Relaxed structures from a DFT study of Ir on Si's site in Si2ON2 (Cmc21)

They can include metastable forms and reference structures, such as a clean host or a free molecule. Learned potentials proposed many of the starting structures, and made any amorphous part.

A periodic cell (IrN32O16Si31, charge -1), relaxed in r2SCAN:
80
Lattice="8.8846 -5.5009 0 -8.8846 -5.5009 0 0 -5.5009 -9.712" pbc="T T T"
Si -2.997 -12.831 -9.674
Si -1.54 -10.137 -9.671
Si -2.839 -7.378 -9.69
O 4.44 -12.653 -9.62
O -4.564 -12.461 -9.515
Si 7.21 -10.032 -9.532
O 0.052 -9.899 -9.448
N 2.517 -14.52 -8.999
N 1.953 -11.776 -9.002
N 2.582 -9.031 -9.003
N 1.725 -6.389 -9.012
O -0.284 -15.078 -8.873
N -2.009 -11.626 -8.922
N 6.821 -11.596 -8.881
N -2.429 -8.871 -8.913
N 6.123 -8.848 -8.908
Si -6.031 -9.177 -7.359
Si 1.58 -11.908 -7.33
Si -1.573 -11.786 -7.263
Si 2.847 -9.114 -7.307
Si -2.871 -9.047 -7.254
Si 1.479 -6.368 -7.34
Si 5.944 -8.996 -7.212
Si -1.637 -6.261 -7.237
O -0.008 -12.147 -7.066
O -4.432 -9.435 -7.064
O 4.399 -9.352 -6.89
O -0.085 -6.626 -6.945
N 2.493 -13.159 -6.58
N -6.923 -10.405 -6.562
N 1.953 -10.391 -6.582
N 2.43 -7.61 -6.576
N -2.493 -12.997 -6.476
N -1.916 -10.269 -6.483
N 6.864 -10.258 -6.478
N -2.55 -7.528 -6.49
Si 1.63 -10.234 -4.898
Si -6.035 -7.529 -4.916
Si 2.908 -7.471 -4.927
Si 1.59 -4.774 -4.901
Si -1.506 -10.095 -4.818
Si -2.896 -7.384 -4.818
Si 6.074 -7.326 -4.796
Si -1.565 -4.627 -4.841
O 0.08 -9.794 -4.614
O -4.485 -7.152 -4.583
O 4.472 -7.056 -4.633
O 0.028 -4.424 -4.627
N 1.867 -11.812 -4.208
N 2.647 -9.015 -4.2
N -6.358 -9.045 -4.15
N 6.549 -8.811 -4.065
N 1.935 -6.285 -4.135
N -2.029 -6.102 -4.062
N -1.875 -11.587 -4.005
N -2.426 -8.86 -4.041
Si 3.056 -9.119 -2.522
Si -7.125 -6.355 -2.497
Si 1.542 -6.436 -2.47
Si 2.873 -3.69 -2.472
Si -2.863 -9.017 -2.375
Si -1.612 -6.284 -2.403
Si -2.671 -3.438 -2.4
Si 7.436 -6.153 -2.319
O -4.422 -9.447 -2.221
O 4.635 -9.048 -2.23
O -0.049 -6.692 -2.229
O 0.169 -11.718 -2.013
N -6.347 -5.041 -1.868
N -6.459 -7.727 -1.718
N 2.4 -7.715 -1.717
N 1.967 -4.94 -1.708
N -2.577 -7.484 -1.631
N 6.647 -7.483 -1.591
N -1.881 -4.758 -1.64
N -1.915 -10.186 -1.545
Ir 1.258 -10.218 -0.31
Si 2.857 -7.547 -0.054
Si 1.619 -4.76 -0.027
Si 2.791 -1.972 -0.045

A periodic cell (IrN32O16Si31, charge -1, atomic moments summing to 1.7 μB), relaxed in r2SCAN:
80
Lattice="8.8846 -5.5009 0 -8.8846 -5.5009 0 0 -5.5009 -9.712" pbc="T T T"
Si -2.997 -12.845 -9.692
Si -1.552 -10.144 -9.687
Si -2.829 -7.366 -9.699
O 4.492 -12.473 -9.564
Si 7.188 -10.051 -9.582
O -4.561 -12.452 -9.501
O 0.035 -9.872 -9.445
N 2.702 -14.389 -8.969
N 1.939 -11.738 -8.988
N 2.6 -9.044 -8.99
N 1.674 -6.49 -8.994
O -0.337 -14.959 -8.922
N -2 -11.643 -8.938
N 6.934 -11.624 -8.91
N -2.464 -8.882 -8.936
N 6.091 -8.88 -8.938
Si 1.576 -11.891 -7.315
Si -1.57 -11.802 -7.277
Si -5.956 -9.116 -7.325
Si 2.847 -9.12 -7.292
Si -2.837 -9.044 -7.259
Si 1.516 -6.382 -7.317
Si 5.933 -9.019 -7.232
Si -1.592 -6.264 -7.241
O -0.008 -12.173 -7.065
O -4.385 -9.416 -6.974
O 4.396 -9.383 -6.884
O -0.047 -6.586 -6.893
N -6.877 -10.381 -6.587
N 1.932 -10.375 -6.56
N 2.505 -13.12 -6.549
N -2.513 -13.012 -6.504
N -1.884 -10.275 -6.512
N 6.879 -10.262 -6.501
N 2.446 -7.62 -6.547
N -2.505 -7.528 -6.504
Si 1.615 -10.228 -4.874
Si -5.999 -7.493 -4.891
Si 2.88 -7.464 -4.894
Si 1.605 -4.732 -4.92
Si -1.553 -4.625 -4.855
Si -1.525 -10.125 -4.835
Si -2.856 -7.386 -4.83
Si 6.035 -7.358 -4.824
O 0.038 -4.367 -4.671
O 0.055 -9.851 -4.589
O -4.439 -7.134 -4.596
O 4.445 -7.088 -4.622
N 1.941 -11.767 -4.173
N 2.577 -8.99 -4.153
N -1.957 -11.602 -4.052
N -6.342 -9.015 -4.143
N -2.418 -8.872 -4.062
N 6.491 -8.847 -4.077
N 1.932 -6.24 -4.136
N -1.97 -6.116 -4.076
Si 2.976 -9.105 -2.475
Si -7.23 -6.39 -2.482
Si 1.573 -6.392 -2.461
Si 2.897 -3.662 -2.466
Si -2.839 -9.04 -2.397
Si -1.578 -6.3 -2.408
Si 7.376 -6.244 -2.384
Si -2.758 -3.502 -2.412
O 0.059 -12.095 -2.236
O -4.401 -9.457 -2.221
O 4.561 -9.298 -2.21
O -0.012 -6.692 -2.207
N 2.219 -10.455 -1.816
N -6.396 -7.681 -1.718
N 2.514 -7.616 -1.715
N 1.96 -4.889 -1.701
N -1.881 -4.775 -1.655
N -1.881 -10.239 -1.594
N -2.551 -7.508 -1.645
N 6.496 -7.512 -1.638
Ir 1.282 -10.149 -0.096
Si 2.933 -7.429 -0.04
Si 1.603 -4.73 -0.02
Si 2.798 -1.99 -0.034

A periodic cell (IrN32O16Si31, charge +1), relaxed in r2SCAN:
80
Lattice="8.8846 -5.5009 0 -8.8846 -5.5009 0 0 -5.5009 -9.712" pbc="T T T"
Ir 1.383 -15.536 -9.711
Si 7.068 -10.124 -9.708
O -4.507 -12.477 -9.527
O 4.506 -12.532 -9.522
O -0.321 -14.948 -9.391
O 0.015 -9.87 -9.445
N -1.963 -11.686 -8.96
N 1.966 -11.699 -8.964
N 6.957 -11.656 -8.962
N -2.473 -8.927 -8.956
N 2.521 -8.949 -8.964
N 6.144 -8.912 -8.956
N 1.877 -6.265 -8.968
N -6.197 -8.895 -8.931
Si 1.574 -11.853 -7.291
Si -1.562 -11.835 -7.291
Si -2.813 -9.073 -7.276
Si 2.846 -9.094 -7.275
Si 5.943 -9.051 -7.251
Si -1.583 -6.292 -7.279
Si 1.562 -6.344 -7.263
Si -5.932 -9.098 -7.222
O 0.006 -12.214 -7.076
O -4.375 -9.435 -6.983
O -0.014 -6.615 -7.02
O 4.398 -9.416 -6.937
N 2.527 -13.079 -6.536
N -2.52 -13.045 -6.529
N -6.915 -10.33 -6.549
N -1.874 -10.308 -6.536
N 1.908 -10.335 -6.54
N 6.921 -10.284 -6.544
N 2.485 -7.58 -6.531
N -2.493 -7.547 -6.539
Si -1.543 -10.155 -4.855
Si 1.578 -10.18 -4.86
Si -5.998 -7.438 -4.861
Si -2.862 -7.406 -4.865
Si 2.887 -7.425 -4.866
Si -1.571 -4.656 -4.871
Si 1.571 -4.69 -4.871
Si 6.026 -7.398 -4.85
O 0.022 -9.828 -4.565
O -4.436 -7.1 -4.601
O 4.451 -7.078 -4.601
O 0.007 -4.351 -4.646
N -1.923 -11.663 -4.099
N 1.94 -11.707 -4.123
N -6.383 -8.955 -4.127
N -2.486 -8.917 -4.116
N 2.541 -8.95 -4.125
N 6.418 -8.907 -4.107
N -1.946 -6.162 -4.109
N 1.939 -6.201 -4.112
Si -2.902 -9.052 -2.458
Si 2.955 -9.068 -2.469
Si -7.292 -6.381 -2.46
Si 2.852 -3.628 -2.457
Si 1.552 -6.363 -2.445
Si -1.576 -6.334 -2.437
Si 7.316 -6.289 -2.426
Si -2.799 -3.563 -2.435
O -4.461 -9.413 -2.211
O 4.511 -9.356 -2.179
O -0.012 -6.71 -2.197
O 0.015 -12.012 -2.132
N 2.125 -10.402 -1.737
N -2.018 -10.303 -1.672
N -6.435 -7.639 -1.698
N -2.537 -7.552 -1.68
N 2.489 -7.604 -1.675
N 6.462 -7.567 -1.671
N 1.939 -4.863 -1.682
N -1.904 -4.817 -1.677
Si -2.944 -7.372 -0.015
Si 2.946 -7.362 -0.036
Si -1.557 -4.681 -0.001
Si 1.579 -4.69 -0.008
Si 2.852 -1.954 -0.047
Si -2.814 -1.925 -0.011

A periodic cell (IrN32O16Si31, charge +3), relaxed in r2SCAN:
80
Lattice="8.8846 -5.5009 0 -8.8846 -5.5009 0 0 -5.5009 -9.712" pbc="T T T"
Ir 1.449 -15.57 -9.692
Si -1.565 -10.2 -9.708
O -0.262 -14.999 -9.553
O -4.46 -12.528 -9.5
O 4.515 -12.541 -9.529
O 0.004 -9.872 -9.449
N -1.941 -11.705 -8.953
N 1.979 -11.69 -8.953
N 6.971 -11.682 -8.966
N -2.482 -8.951 -8.952
N 2.494 -8.939 -8.956
N 2.679 -14.387 -8.912
N -6.907 -11.726 -8.944
N 6.223 -8.931 -8.947
Si -1.556 -11.851 -7.283
Si 1.575 -11.848 -7.28
Si -2.818 -9.094 -7.274
Si 2.854 -9.099 -7.269
Si 5.966 -9.073 -7.251
Si -1.587 -6.319 -7.282
Si -5.936 -9.087 -7.185
Si 1.559 -6.35 -7.226
O 0.015 -12.214 -7.067
O -0.007 -6.641 -7.069
O -4.388 -9.45 -6.989
O 4.408 -9.418 -6.977
N -2.505 -13.069 -6.523
N 2.526 -13.07 -6.522
N -6.941 -10.317 -6.546
N -1.889 -10.33 -6.53
N 1.917 -10.331 -6.53
N 6.924 -10.313 -6.539
N -2.493 -7.569 -6.537
N 2.5 -7.576 -6.528
Si -1.551 -10.177 -4.852
Si 1.564 -10.17 -4.858
Si -2.865 -7.428 -4.864
Si 2.899 -7.412 -4.859
Si -1.584 -4.681 -4.864
Si 1.553 -4.675 -4.856
Si -5.996 -7.424 -4.847
Si 6.03 -7.424 -4.847
O 0.012 -9.836 -4.562
O -4.435 -7.115 -4.591
O 4.458 -7.094 -4.586
O -0.009 -4.365 -4.63
N -1.914 -11.694 -4.101
N 1.944 -11.69 -4.107
N -6.411 -8.935 -4.112
N -2.496 -8.941 -4.115
N 2.521 -8.936 -4.119
N 6.394 -8.941 -4.103
N -1.95 -6.189 -4.107
N 1.953 -6.186 -4.109
Si -2.911 -9.068 -2.459
Si 2.955 -9.034 -2.479
Si -7.325 -6.408 -2.469
Si 2.848 -3.62 -2.45
Si -1.576 -6.354 -2.437
Si 1.547 -6.348 -2.443
Si 7.297 -6.318 -2.43
Si -2.814 -3.597 -2.431
O -4.473 -9.4 -2.2
O -0.006 -6.703 -2.201
O 0.001 -12.002 -2.1
O 4.484 -9.371 -2.15
N 2.068 -10.373 -1.731
N -2.059 -10.341 -1.678
N -6.425 -7.611 -1.685
N -2.511 -7.582 -1.675
N 2.473 -7.601 -1.663
N 6.463 -7.604 -1.67
N 1.937 -4.852 -1.676
N -1.929 -4.847 -1.67
Si -2.891 -7.4 -0.01
Si 2.96 -7.339 -0.035
Si 1.558 -4.689 -0.007
Si 7.068 -4.666 -0.015
Si -2.806 -1.951 -0.009
Si 2.915 -1.982 -0.048

A periodic cell (IrN32O16Si31, charge -3, atomic moments summing to 1.5 μB), relaxed in r2SCAN:
80
Lattice="8.8846 -5.5009 0 -8.8846 -5.5009 0 0 -5.5009 -9.712" pbc="T T T"
Si 2.852 -12.981 -9.711
Si -1.578 -10.148 -9.711
Si 7.515 -10.147 -9.617
O -4.446 -12.604 -9.512
O 4.424 -12.566 -9.514
O 0.009 -9.844 -9.49
N -2.484 -14.409 -8.967
N -1.955 -11.661 -8.965
N 1.923 -11.699 -8.983
N 6.919 -11.695 -8.996
N 2.552 -8.985 -8.989
N -2.504 -8.915 -8.977
N 2.532 -14.419 -8.941
N 1.895 -6.321 -8.914
O 8.513 -10.157 -8.102
Si -1.331 -6.093 -7.389
Si -1.574 -11.796 -7.293
Si 1.587 -11.85 -7.304
Si -5.988 -9.094 -7.331
Si 2.888 -9.077 -7.308
Si 6.04 -9.063 -7.293
Si -2.82 -8.975 -7.282
Si 1.595 -6.337 -7.285
O 4.459 -9.363 -7.073
O 0 -12.115 -7.047
O -4.391 -9.317 -7.011
O 0.074 -6.76 -6.82
N 1.98 -10.335 -6.553
N -2.388 -7.484 -6.572
N 2.484 -13.091 -6.534
N -2.487 -13.038 -6.528
N -6.826 -10.356 -6.502
N -1.924 -10.278 -6.547
N 2.549 -7.585 -6.532
N 6.788 -10.328 -6.429
Si 1.622 -10.186 -4.87
Si -1.544 -10.136 -4.873
Si -5.987 -7.441 -4.889
Si -2.81 -7.383 -4.928
Si 2.899 -7.428 -4.878
Si 6.04 -7.391 -4.855
Si 1.601 -4.686 -4.88
Si -1.583 -4.657 -4.845
O -4.407 -7.117 -4.667
O 0.015 -4.36 -4.655
O 0.042 -9.851 -4.648
O 4.467 -7.073 -4.603
N 1.969 -11.714 -4.153
N -1.947 -11.636 -4.115
N -6.378 -8.938 -4.108
N -2.445 -8.886 -4.114
N 2.559 -8.937 -4.144
N 6.426 -8.887 -4.08
N -1.946 -6.154 -4.072
N 1.964 -6.194 -4.106
Si -7.322 -6.321 -2.466
Si -2.83 -9.071 -2.433
Si 2.855 -9.09 -2.443
Si -1.568 -6.31 -2.419
Si 1.598 -6.332 -2.437
Si 7.308 -6.289 -2.424
Si 2.878 -3.56 -2.438
Si -2.869 -3.548 -2.423
O -0.014 -12.234 -2.313
O -4.426 -9.361 -2.229
O 4.448 -9.399 -2.207
O 0.013 -6.613 -2.189
N 1.876 -10.3 -1.863
N -1.957 -10.309 -1.671
N -6.4 -7.568 -1.689
N -2.482 -7.55 -1.676
N 2.518 -7.562 -1.701
N 6.375 -7.545 -1.686
N -1.94 -4.795 -1.672
N 1.963 -4.817 -1.689
Ir 0.915 -10.137 -0.089
Si -2.871 -7.43 -0.004
Si 1.59 -4.686 -0.012
Si -2.887 -1.887 -0.007
Si 2.841 -1.915 0

A periodic cell (IrN32O16Si31, charge -2, atomic moments summing to 0.8 μB), relaxed in r2SCAN:
80
Lattice="8.8846 -5.5009 0 -8.8846 -5.5009 0 0 -5.5009 -9.712" pbc="T T T"
Si -2.887 -12.91 -9.696
Si -1.573 -10.14 -9.703
Si -2.897 -7.399 -9.711
Si 7.509 -10.182 -9.556
O -4.474 -12.581 -9.472
O 4.411 -12.597 -9.514
O 0.013 -9.834 -9.49
N -2.456 -14.395 -8.958
N 2.469 -14.415 -8.964
N 1.919 -11.695 -8.997
N 6.891 -11.701 -8.96
N -1.965 -11.646 -8.952
N 2.55 -8.977 -9.002
N -2.495 -8.909 -8.964
N 1.757 -6.367 -8.953
O 8.569 -10.163 -8.173
Si -1.576 -11.783 -7.282
Si 1.586 -11.844 -7.316
Si -6.021 -9.096 -7.349
Si 2.894 -9.073 -7.322
Si -2.848 -8.991 -7.277
Si 6.049 -9.045 -7.281
Si 1.533 -6.339 -7.277
Si -1.409 -6.163 -7.336
O 4.467 -9.352 -7.083
O -4.423 -9.341 -7.059
O 0 -12.098 -7.049
O 0.028 -6.766 -6.791
N 2.485 -13.092 -6.552
N 1.987 -10.33 -6.57
N 2.537 -7.571 -6.562
N -2.435 -7.495 -6.55
N -2.481 -13.027 -6.514
N -6.861 -10.357 -6.524
N -1.942 -10.272 -6.526
N 6.826 -10.309 -6.438
Si 1.624 -10.189 -4.892
Si -1.541 -10.127 -4.859
Si -5.98 -7.449 -4.905
Si -2.817 -7.382 -4.893
Si 2.896 -7.423 -4.899
Si 1.601 -4.686 -4.885
Si 6.041 -7.374 -4.842
Si -1.571 -4.642 -4.837
O 0.049 -9.854 -4.649
O -4.411 -7.115 -4.648
O 4.46 -7.069 -4.613
O 0.024 -4.344 -4.638
N 1.965 -11.722 -4.18
N 2.563 -8.94 -4.161
N -1.953 -11.617 -4.084
N -6.346 -8.953 -4.123
N -2.425 -8.876 -4.081
N 6.437 -8.871 -4.075
N 1.952 -6.2 -4.122
N -1.948 -6.139 -4.068
Si 2.888 -9.078 -2.469
Si -7.295 -6.347 -2.502
Si 1.587 -6.332 -2.452
Si 2.913 -3.583 -2.45
Si -2.803 -9.061 -2.4
Si -1.573 -6.296 -2.411
Si 7.338 -6.28 -2.406
Si -2.846 -3.529 -2.418
O 0.014 -12.23 -2.303
O -4.393 -9.404 -2.204
O 4.469 -9.372 -2.204
O 0.006 -6.625 -2.18
N 1.937 -10.326 -1.875
N -6.367 -7.576 -1.712
N 2.501 -7.572 -1.713
N -2.498 -7.529 -1.656
N 6.392 -7.524 -1.67
N -1.931 -4.78 -1.665
N 1.968 -4.82 -1.703
N -1.857 -10.273 -1.625
Ir 0.994 -10.227 -0.137
Si 2.839 -7.474 -0.016
Si 1.587 -4.683 -0.026
Si 2.827 -1.924 -0.02

A periodic cell (IrN32O16Si31, atomic moments summing to 0.9 μB), relaxed in r2SCAN:
80
Lattice="8.8846 -5.5009 0 -8.8846 -5.5009 0 0 -5.5009 -9.712" pbc="T T T"
Si -1.54 -10.15 -9.704
Si -2.835 -7.389 -9.711
Si 7.11 -10.047 -9.643
O 4.468 -12.579 -9.516
O -4.524 -12.433 -9.543
O 0.04 -9.858 -9.458
O -0.358 -14.856 -9.151
N -1.972 -11.652 -8.952
N 1.948 -11.723 -8.979
N 2.574 -8.992 -8.983
N 1.826 -6.356 -8.992
N 2.578 -14.419 -8.945
N 6.925 -11.613 -8.943
N -2.443 -8.888 -8.947
N 6.072 -8.88 -8.948
Si 1.568 -11.876 -7.307
Si -1.572 -11.809 -7.284
Si -5.978 -9.12 -7.287
Si 2.847 -9.113 -7.285
Si -2.835 -9.049 -7.278
Si 1.547 -6.365 -7.296
Si -1.594 -6.269 -7.269
Si 5.927 -9.024 -7.24
O -0.009 -12.184 -7.061
O -4.399 -9.411 -7.033
O -0.033 -6.607 -7
O 4.394 -9.405 -6.89
N 2.507 -13.108 -6.55
N -6.899 -10.371 -6.557
N 1.918 -10.36 -6.557
N -2.524 -13.017 -6.517
N -1.897 -10.284 -6.524
N 6.909 -10.258 -6.531
N 2.462 -7.608 -6.541
N -2.507 -7.527 -6.528
Si 1.594 -10.214 -4.873
Si -6.004 -7.476 -4.887
Si 2.884 -7.458 -4.879
Si -2.865 -7.386 -4.854
Si 1.59 -4.726 -4.889
Si -1.56 -4.632 -4.867
Si -1.538 -10.131 -4.849
Si 6.03 -7.368 -4.835
O 0.026 -4.364 -4.653
O 0.038 -9.837 -4.587
O -4.446 -7.115 -4.605
O 4.445 -7.084 -4.611
N 1.921 -11.757 -4.162
N -1.938 -11.623 -4.071
N -6.353 -8.999 -4.142
N 2.563 -8.987 -4.141
N -2.451 -8.883 -4.095
N 6.462 -8.866 -4.094
N 1.933 -6.237 -4.123
N -1.966 -6.129 -4.098
Si 2.967 -9.111 -2.471
Si -7.251 -6.398 -2.482
Si 1.563 -6.391 -2.452
Si 2.884 -3.661 -2.47
Si -2.864 -9.033 -2.433
Si -1.577 -6.303 -2.428
Si 7.348 -6.252 -2.398
Si -2.775 -3.519 -2.425
O -4.421 -9.439 -2.221
O 4.544 -9.317 -2.197
O -0.015 -6.692 -2.207
O 0.044 -12.036 -2.15
N 2.204 -10.465 -1.78
N -6.415 -7.68 -1.718
N 2.481 -7.638 -1.696
N -2.54 -7.518 -1.667
N 6.469 -7.521 -1.654
N 1.966 -4.892 -1.694
N -1.885 -4.782 -1.67
N -1.935 -10.248 -1.633
Ir 1.278 -10.14 -0.066
Si 2.85 -1.973 -0.058
Si 2.897 -7.437 -0.035
Si -2.965 -7.339 -0.003
Si 1.605 -4.714 -0.018

A periodic cell (IrN32O16Si31, charge +2, atomic moments summing to 0.8 μB), relaxed in r2SCAN:
80
Lattice="8.8846 -5.5009 0 -8.8846 -5.5009 0 0 -5.5009 -9.712" pbc="T T T"
Ir 1.435 -15.567 -9.674
O -0.277 -14.992 -9.477
O -4.47 -12.497 -9.509
O 4.51 -12.534 -9.515
O 0.012 -9.859 -9.446
N -6.937 -11.744 -8.957
N -1.939 -11.696 -8.957
N 1.966 -11.698 -8.961
N 6.965 -11.671 -8.969
N -2.479 -8.94 -8.957
N 2.515 -8.947 -8.963
N 6.196 -8.922 -8.953
N 2.688 -14.388 -8.922
Si -1.557 -11.843 -7.284
Si 1.572 -11.847 -7.286
Si -2.811 -9.084 -7.276
Si 2.854 -9.099 -7.273
Si -1.59 -6.306 -7.283
Si -5.93 -9.084 -7.192
Si 5.96 -9.062 -7.25
Si 1.559 -6.351 -7.232
O 0.012 -12.222 -7.066
O -0.011 -6.635 -7.063
O -4.381 -9.449 -6.996
O 4.407 -9.422 -6.96
N -6.934 -10.319 -6.553
N -2.516 -13.055 -6.527
N 2.532 -13.067 -6.527
N -1.876 -10.317 -6.534
N 1.907 -10.329 -6.537
N 6.931 -10.298 -6.545
N -2.497 -7.557 -6.54
N 2.498 -7.578 -6.531
Si -1.552 -10.166 -4.853
Si 1.564 -10.172 -4.862
Si -5.99 -7.424 -4.852
Si -2.861 -7.413 -4.864
Si 2.89 -7.415 -4.86
Si 6.024 -7.413 -4.85
Si -1.576 -4.666 -4.868
Si 1.559 -4.675 -4.862
O 0.013 -9.832 -4.556
O -4.432 -7.09 -4.592
O 4.45 -7.084 -4.591
O -0.001 -4.338 -4.64
N -1.922 -11.68 -4.103
N 1.939 -11.694 -4.113
N -6.386 -8.943 -4.123
N -2.499 -8.929 -4.119
N 2.525 -8.941 -4.119
N 6.395 -8.928 -4.107
N -1.935 -6.176 -4.112
N 1.937 -6.19 -4.115
Si -2.904 -9.058 -2.461
Si 2.957 -9.041 -2.478
Si -7.324 -6.408 -2.471
Si 2.856 -3.624 -2.457
Si 1.546 -6.35 -2.447
Si -1.572 -6.342 -2.44
Si 7.295 -6.31 -2.432
Si -2.813 -3.587 -2.434
O -4.464 -9.404 -2.194
O 4.488 -9.394 -2.16
O -0.007 -6.71 -2.19
O -0.001 -12.027 -2.117
N 2.063 -10.378 -1.725
N -2.031 -10.321 -1.681
N -6.421 -7.618 -1.691
N -2.521 -7.566 -1.681
N 2.488 -7.597 -1.673
N 6.443 -7.587 -1.676
N 1.937 -4.853 -1.682
N -1.912 -4.832 -1.675
Si 2.908 -1.983 -0.052
Si -2.902 -7.385 -0.015
Si 2.957 -7.338 -0.042
Si -1.557 -4.689 0
Si 1.567 -4.689 -0.01
Si 7.067 -4.651 -0.013
Si -2.811 -1.942 -0.012

A periodic cell (IrN32O16Si31, charge -5), relaxed in r2SCAN:
80
Lattice="8.8846 -5.5009 0 -8.8846 -5.5009 0 0 -5.5009 -9.712" pbc="T T T"
Si 2.845 -12.97 -9.679
Si 1.563 -10.17 -9.691
Si 2.903 -7.417 -9.668
O -4.357 -12.767 -9.62
O 4.415 -12.499 -9.546
O -0.035 -9.848 -9.506
N -2.421 -14.5 -9.003
N -1.941 -11.709 -9.002
N 6.898 -11.709 -9.032
N -2.562 -8.947 -9.009
N 2.574 -14.383 -8.913
N 1.914 -11.675 -8.949
N 2.492 -8.966 -8.936
N -6.604 -11.7 -8.801
O -0.278 -4.795 -8.088
Si -1.259 -6.092 -7.472
Si 6.043 -9.132 -7.357
Si -1.582 -11.835 -7.324
Si 1.586 -11.845 -7.265
Si -5.992 -9.075 -7.322
Si 2.863 -9.078 -7.262
Si -2.84 -8.991 -7.301
Si 1.652 -6.304 -7.296
O 4.449 -9.405 -7.107
O -0.011 -12.136 -7.049
O -4.395 -9.327 -6.955
O 0.124 -6.857 -6.913
N -2.509 -13.088 -6.583
N -1.932 -10.309 -6.597
N -2.378 -7.511 -6.6
N 2.468 -13.081 -6.484
N 6.795 -10.371 -6.459
N -6.831 -10.329 -6.457
N 1.959 -10.333 -6.494
N 2.56 -7.58 -6.496
Si -2.845 -7.41 -4.972
Si -1.573 -10.167 -4.913
Si 2.88 -7.419 -4.86
Si 6.012 -7.436 -4.913
Si -1.601 -4.697 -4.874
Si 1.591 -4.661 -4.852
Si 1.598 -10.209 -4.781
Si -6.05 -7.386 -4.82
O -0.002 -9.849 -4.651
O -4.431 -7.114 -4.668
O 4.458 -7.09 -4.604
O -0.012 -4.389 -4.64
N -1.996 -11.673 -4.195
N -2.506 -8.924 -4.171
N -6.43 -8.905 -4.066
N 2.54 -8.909 -4.134
N 6.388 -8.931 -4.117
N -1.953 -6.198 -4.103
N 1.978 -6.163 -4.081
N 1.928 -11.701 -4.046
Si -2.873 -9.112 -2.49
O 8.771 -6.89 -2.525
Si 7.247 -6.355 -2.499
Si -1.559 -6.346 -2.453
Si -2.903 -3.588 -2.451
Si 2.83 -9.045 -2.432
Si 1.619 -6.299 -2.414
Si 2.817 -3.49 -2.399
O 4.42 -9.423 -2.224
O -4.476 -9.288 -2.241
O 0.027 -6.575 -2.212
Si -7.518 -6.242 -2.177
N 1.793 -10.173 -1.925
N -2.08 -10.4 -1.767
N -2.414 -7.622 -1.724
N 6.327 -7.594 -1.715
N 2.555 -7.504 -1.688
N -1.975 -4.839 -1.699
N 1.945 -4.783 -1.655
N -6.465 -7.539 -1.607
Ir 0.86 -10.339 -0.114
Si -1.278 -10.209 -0.085
Si -2.784 -7.533 -0.047
Si -1.617 -4.675 -0.023
Si -2.913 -1.887 -0.029

A periodic cell (IrN32O16Si31, charge -4, atomic moments summing to 0.7 μB), relaxed in r2SCAN:
80
Lattice="8.8846 -5.5009 0 -8.8846 -5.5009 0 0 -5.5009 -9.712" pbc="T T T"
Si 2.931 -12.956 -9.707
Si -1.61 -10.174 -9.707
Si 7.558 -10.206 -9.685
Si 2.814 -7.389 -9.702
O 4.475 -12.411 -9.588
O -4.454 -12.631 -9.52
O -0.019 -9.873 -9.48
N -2.503 -14.467 -8.99
N -1.968 -11.695 -8.969
N 1.943 -11.7 -8.977
N 6.961 -11.73 -8.988
N 2.512 -8.968 -8.982
N -6.068 -8.909 -8.951
N -2.546 -8.936 -8.977
N 1.884 -6.282 -8.92
O 8.495 -10.138 -8.017
Si -1.293 -6.065 -7.395
Si -1.564 -11.827 -7.303
Si 1.6 -11.847 -7.301
Si -5.913 -9.075 -7.327
Si 2.871 -9.058 -7.307
Si 6.034 -9.101 -7.319
Si -2.801 -8.987 -7.266
Si 1.596 -6.296 -7.297
O 0.012 -12.135 -7.06
O 4.441 -9.355 -7.085
O -4.346 -9.328 -6.873
O 0.094 -6.749 -6.786
N -1.898 -10.304 -6.562
N -2.356 -7.505 -6.566
N -2.476 -13.074 -6.544
N 2.502 -13.074 -6.526
N -6.802 -10.324 -6.505
N 1.968 -10.322 -6.545
N 2.55 -7.561 -6.537
N 6.732 -10.368 -6.416
Si -1.55 -10.16 -4.881
Si 1.617 -10.174 -4.856
Si -5.991 -7.418 -4.874
Si -2.808 -7.401 -4.935
Si 2.891 -7.412 -4.883
Si 6.037 -7.422 -4.876
Si -1.598 -4.682 -4.851
Si 1.599 -4.666 -4.891
O -4.402 -7.118 -4.66
O 0.002 -4.37 -4.681
O 0.031 -9.861 -4.642
O 4.468 -7.086 -4.62
N -1.958 -11.664 -4.143
N 1.987 -11.684 -4.126
N -6.41 -8.911 -4.099
N -2.462 -8.913 -4.125
N 2.538 -8.91 -4.14
N 6.416 -8.912 -4.083
N -1.941 -6.178 -4.068
N 1.974 -6.167 -4.104
O -0.03 -12.265 -2.388
Si -2.857 -9.098 -2.445
Si 2.833 -9.075 -2.428
Si -7.359 -6.268 -2.426
Si -1.568 -6.338 -2.416
Si 1.607 -6.318 -2.432
Si 7.296 -6.319 -2.449
Si -2.881 -3.572 -2.426
Si 2.841 -3.525 -2.428
O 4.432 -9.41 -2.226
O -4.461 -9.331 -2.239
O 0.02 -6.611 -2.195
N 1.815 -10.242 -1.848
N -2.022 -10.361 -1.707
N -2.479 -7.583 -1.682
N 6.394 -7.585 -1.689
N -6.429 -7.536 -1.676
N 2.546 -7.531 -1.699
N -1.962 -4.826 -1.67
N 1.939 -4.795 -1.682
Ir 0.869 -10 -0.015
Si -2.879 -7.48 -0.007
Si 1.573 -4.687 -0.001
Si -2.868 -1.882 -0.01
